Tetragonal V4Mo3Rh from first principles

V4Mo3Rh was derived from V4Mo3Co (P4/mmm) by replacing Co by Rh.

We optimised the atoms and lattice with plane-wave r2SCAN in VASP, keeping the symmetry. We then ran TPSS (VASP) on the result. For comparison we relaxed it with PBEsol (VASP) and the machine-learned potential PET-OMat-S.

Computing times, on virtual CPUs of a shared Intel Xeon server
Method | k-points | One run
r2SCAN (VASP) | 13×13×3 | 4 min on 8 CPUs
PBEsol (VASP) | 13×13×3 | 2.5 min on 2 CPUs
TPSS (VASP) | 13×13×3 | 5.2 min on 6 CPUs
TM (VASP) | 13×13×3 | 3.4 min on 6 CPUs
SCAN+rVV10 (VASP) | 13×13×3 | 5.6 min on 6 CPUs
PET-OMat-S | n/a | under 1 s on 1 CPU
One run is the wall time to compute the 8-atom cell from scratch, at fixed geometry with those k-points, plus any analysis of its bands, orbitals and charges, which differs between methods.

Optical values are for the mean permittivity over polarisations, from direct transitions, broadened by 0.1 eV or more, and lack excitons, local fields and phonons. They have a k-mesh of their own (20×20×4), which can leave them a few per cent off. Free electrons have Gaussian fillings of 0.2 eV here, and an assumed damping of 0.1 eV. In tests on known metals, the reflectance of orange or red light was typically 5 points off, but up to 30 in coloured ones such as copper and gold. In tests on known crystals, the index and extinction at 193 nm were typically 0.1 off, and at times 0.6. The density of states is a broadened average over interpolated bands, and can be 20% or more from the value at the Fermi level itself.

The crystal is tetragonal, P4/mmm (No. 123), with a = 3.052 Å, c = 12.191 Å. Its sites are V 2g (0, 0, 0.1261), 2g (0, 0, 0.3720); Rh 1d (1/2, 1/2, 1/2); Mo 1c (1/2, 1/2, 0), 2h (1/2, 1/2, 0.2528).

Property | Method and value
Formation energy (eV/atom) | r2SCAN gives −0.197, PBEsol gives −0.174, PET-OMat-S gives −0.173
Volume per atom (Å³) | r2SCAN gives 14.20, PBEsol gives 13.89, PET-OMat-S gives 14.35
Reflectance at 589 nm (%) | r2SCAN gives 63.2, PBEsol gives 64.0
Refractive index at 589 nm | r2SCAN gives 3.26, PBEsol gives 3.39
Extinction coefficient at 193 nm | r2SCAN gives 2.86, PBEsol gives 2.76
Bulk modulus (GPa) | PET-OMat-S gives 214
Density of states at E_F (states/eV per atom) | r2SCAN gives 0.86, PBEsol gives 0.92, TPSS gives 0.93

It has no band gap in r2SCAN, and the states at the Fermi level are mainly V d and Mo d. In GPAW, PBEsol gives a refractive index at 589 nm of 3.10 (while in VASP it gives 3.39) and an extinction coefficient at 193 nm of 2.50 (while in VASP it gives 2.76).

At 0 K, PET-OMat-S finds no imaginary vibration in a supercell of 32 atoms.